Relaxed structures: Ba2In2O5

In Ba2In2O5, every Ba atom was replaced by Ca or Sr. Each began in the structure of Ba2In2O5, and the atoms and the lattice relaxed within its symmetry.

Ca2In2O5 (Ima2), relaxed in PBEsol:
{"group": "Ima2", "cell": {"a": 14.973, "b": 5.872, "c": 5.747}, "sites": [["Ca", "8c", 0.111, 0.5145, 0.9971], ["In", "4a", 0, 0, 0.0237], ["In", "4b", 0.25, 0.0454, 0.9791], ["O", "4b", 0.25, 0.1187, 0.6179], ["O", "8c", 0.0358, 0.2378, 0.7664], ["O", "8c", 0.1394, 0.6174, 0.5995]]}

Sr2In2O5 (Ima2), held on the lattice of Ba2In2O5, relaxed in PBEsol:
{"group": "Ima2", "cell": {"a": 16.53, "b": 6.135, "c": 5.955}, "sites": [["In", "4a", 0, 0, 0.9742], ["In", "4b", 0.25, 0.5659, 0.5135], ["O", "4b", 0.25, 0.6162, 0.8696], ["O", "8c", 0.0116, 0.7466, 0.7256], ["O", "8c", 0.1393, 0.0717, 0.9321], ["Sr", "8c", 0.1069, 0.0298, 0.4902]]}
